Computed properties of SmLaCrGa6 (F-43m)

The starting structure is that of Sm2MnGa6 (Fm-3m), with half of the Sm replaced by La and Mn replaced by Cr in one ordered arrangement.

Structure relaxed by PBE in the program VASP. Relaxed separately: the machine-learned potential PET-OMat-S.

Computing times, on virtual CPUs of a shared server
Method | k-points | One run
PBE (VASP) | 6×6×6 | 13 min on 6 CPUs
PET-OMat-S | n/a | under 1 s on 1 CPU
One run is the wall time to compute the 9-atom cell from scratch, at fixed geometry with those k-points, plus any analysis of its bands, orbitals and charges, which differs between methods.

The density of states is a broadened average over interpolated bands, and can be 20% or more from the value at the Fermi level itself. PBE: The 4f electrons are frozen in the core as in Lu3+, so there are no 4f levels or moments; without U the 4f levels lie too near the Fermi level. Bulk SmLaCrGa6 was computed with parallel spins. At its relaxed geometry under PBE, one antiparallel start ends within 15 meV per magnetic atom, so the true order is left open.

data_SmLaCrGa6
_symmetry_space_group_name_H-M 'F-43m'
_symmetry_Int_Tables_number 216
_cell_length_a 8.984
_cell_length_b 8.984
_cell_length_c 8.984
_cell_angle_alpha 90
_cell_angle_beta 90
_cell_angle_gamma 90
loop_
_atom_site_label
_atom_site_fract_x
_atom_site_fract_y
_atom_site_fract_z
Cr1 0 0 0.5
Ga1 0 0 0.218
La1 0.25 0.25 0.25
Sm1 0.25 0.25 0.75

Property | PBE | PET-OMat-S
Formation energy (eV/atom) | −0.461 | −0.489
Spin moment per atom (μB) | 0.82 | n/a
Volume per atom (Å³) | 20.14 | 19.75
Bulk modulus (GPa) | n/a | 69
Density of states at E_F (states/eV per atom) | 1.26 | n/a

It has no band gap in PBE, and the states at the Fermi level are mainly Sm f. All-electron PBE in the program Elk has no result, as it failed a test of convergence.

At 0 K, PET-OMat-S finds no imaginary vibration in a supercell of 72 atoms.